Relaxed structures: Co2Ag

The amount of Au in Co2Ag was varied, by putting it in place of one Co atom in cells of 27, 12 and 6 atoms. In each cell the atoms and the lattice relaxed.

Co2Ag (P-3m1), spin-polarized, relaxed in RPBE (GPAW):
{"group": "P-3m1", "cell": {"a": 2.689, "c": 6.622}, "sites": [["Ag", "1a", 0, 0, 0], ["Co", "2d", "1/3", "2/3", 0.6415]]}

Au substituting for Co in Co2Ag (P-3m1), 5.56% Au, spin-polarized, relaxed in PBE (VASP):
{"group": "R3m", "cell": {"a": 8.039, "c": 19.72}, "sites": [["Ag", "9b", 0.2213, 0.4427, 0.4403], ["Ag", "9b", 0.2219, 0.111, 0.4464], ["Ag", "9b", 0.2221, 0.111, 0.1108], ["Au", "3a", 0, 0, 0.894], ["Co", "3a", 0, 0, 0.231], ["Co", "3a", 0, 0, 0.5641], ["Co", "9b", 0.0903, 0.5452, 0.6606], ["Co", "9b", 0.109, 0.218, 0.3261], ["Co", "9b", 0.1108, 0.2217, 0.6569], ["Co", "18c", 0.0022, 0.3446, 0.8979]]}

Au substituting for Co in Co2Ag (P-3m1), 12.5% Au, spin-polarized, relaxed in PBE (VASP):
{"group": "P3m1", "cell": {"a": 5.401, "c": 6.631}, "sites": [["Ag", "1b", "1/3", "2/3", 0.9811], ["Ag", "3d", 0.335, 0.1675, 0.0138], ["Au", "1a", 0, 0, 0.6516], ["Co", "1c", "2/3", "1/3", 0.359], ["Co", "3d", 0.1823, 0.3646, 0.3513], ["Co", "3d", 0.5038, 0.0076, 0.6377]]}

Au substituting for Co in Co2Ag (P-3m1), 25% Au, spin-polarized, relaxed in PBE (VASP):
6
Lattice="0 2.3807 1.3745 0 -2.3807 1.3745 13.4076 0 0" pbc="T T T"
Ag 6.922 0 0
Ag 13.298 0 0
Au 4.361 -0.794 1.375
Co 11.001 -0.794 1.375
Co 2.137 0.794 1.375
Co 9.208 0.794 1.375

Au substituting for Co in Co2Ag (P-3m1), 25% Au, spin-polarized, relaxed in RPBE (GPAW):
6
Lattice="0 2.4078 1.3901 0 -2.4078 1.3901 13.6239 0 0" pbc="T T T"
Ag 7.04 0 0
Ag 13.51 0 0
Au 4.432 -0.803 1.39
Co 11.176 -0.803 1.39
Co 2.167 0.803 1.39
Co 9.36 0.803 1.39
